Relaxed structures: Mn5In

A uniaxial stress strained Mn5In along [010]. Positive strain is tensile. Indices refer to the conventional cell of the ordered crystal (Cmmm). On the tetragonal axes of the simpler crystal in which In and Mn aren't told apart, [010] is of the type <001>. The atoms and the rest of the lattice relaxed, so that the only stress is the imposed one.

Mn5In (Cmmm), -2% uniaxial strain along [010], spin-polarized, relaxed in PBEsol:
{"group": "Cmmm", "cell": {"a": 3.861, "b": 9.877, "c": 3.85}, "sites": [["In", "2c", 0, 0.5, 0.5], ["Mn", "2a", 0, 0, 0], ["Mn", "4i", 0, 0.3125, 0], ["Mn", "4j", 0, 0.1887, 0.5]]}

Mn5In (Cmmm), -2% uniaxial strain along [010], spin-polarized, relaxed in r2SCAN (doubtful):
{"group": "Cmmm", "cell": {"a": 4.086, "b": 11.531, "c": 4.088}, "sites": [["In", "2c", 0, 0.5, 0.5], ["Mn", "2a", 0, 0, 0], ["Mn", "4i", 0, 0.3234, 0], ["Mn", "4j", 0, 0.1722, 0.5]]}

Mn5In (Cmmm), -1% uniaxial strain along [010], spin-polarized, relaxed in PBEsol:
{"group": "Cmmm", "cell": {"a": 3.846, "b": 9.978, "c": 3.836}, "sites": [["In", "2c", 0, 0.5, 0.5], ["Mn", "2a", 0, 0, 0], ["Mn", "4i", 0, 0.3123, 0], ["Mn", "4j", 0, 0.1889, 0.5]]}

Mn5In (Cmmm), -1% uniaxial strain along [010], spin-polarized, relaxed in r2SCAN (doubtful):
{"group": "Cmmm", "cell": {"a": 4.066, "b": 11.649, "c": 4.07}, "sites": [["In", "2c", 0, 0.5, 0.5], ["Mn", "2a", 0, 0, 0], ["Mn", "4i", 0, 0.3234, 0], ["Mn", "4j", 0, 0.172, 0.5]]}

Mn5In (Cmmm), +1% uniaxial strain along [010], spin-polarized, relaxed in PBEsol:
{"group": "Cmmm", "cell": {"a": 3.818, "b": 10.179, "c": 3.812}, "sites": [["In", "2c", 0, 0.5, 0.5], ["Mn", "2a", 0, 0, 0], ["Mn", "4i", 0, 0.3119, 0], ["Mn", "4j", 0, 0.1891, 0.5]]}

Mn5In (Cmmm), +1% uniaxial strain along [010], spin-polarized, relaxed in r2SCAN (doubtful):
{"group": "Cmmm", "cell": {"a": 4.029, "b": 11.884, "c": 4.038}, "sites": [["In", "2c", 0, 0.5, 0.5], ["Mn", "2a", 0, 0, 0], ["Mn", "4i", 0, 0.3235, 0], ["Mn", "4j", 0, 0.1717, 0.5]]}

Mn5In (Cmmm), +2% uniaxial strain along [010], spin-polarized, relaxed in PBEsol:
{"group": "Cmmm", "cell": {"a": 3.805, "b": 10.28, "c": 3.8}, "sites": [["In", "2c", 0, 0.5, 0.5], ["Mn", "2a", 0, 0, 0], ["Mn", "4i", 0, 0.3116, 0], ["Mn", "4j", 0, 0.1893, 0.5]]}

Mn5In (Cmmm), +2% uniaxial strain along [010], spin-polarized, relaxed in r2SCAN (doubtful):
{"group": "Cmmm", "cell": {"a": 4.011, "b": 12.002, "c": 4.028}, "sites": [["In", "2c", 0, 0.5, 0.5], ["Mn", "2a", 0, 0, 0], ["Mn", "4i", 0, 0.3235, 0], ["Mn", "4j", 0, 0.1715, 0.5]]}

Mn5In (Cmmm), +2% uniaxial strain along [010], other dimensions held, spin-polarized, relaxed in PBEsol:
{"group": "Cmmm", "cell": {"a": 3.832, "b": 10.28, "c": 3.824}, "sites": [["In", "2c", 0, 0.5, 0.5], ["Mn", "2a", 0, 0, 0], ["Mn", "4i", 0, 0.3113, 0], ["Mn", "4j", 0, 0.1896, 0.5]]}

Mn5In (Cmmm), +2% uniaxial strain along [010], other dimensions held, spin-polarized, relaxed in r2SCAN (doubtful):
{"group": "Cmmm", "cell": {"a": 4.049, "b": 12.002, "c": 4.055}, "sites": [["In", "2c", 0, 0.5, 0.5], ["Mn", "2a", 0, 0, 0], ["Mn", "4i", 0, 0.3233, 0], ["Mn", "4j", 0, 0.1715, 0.5]]}
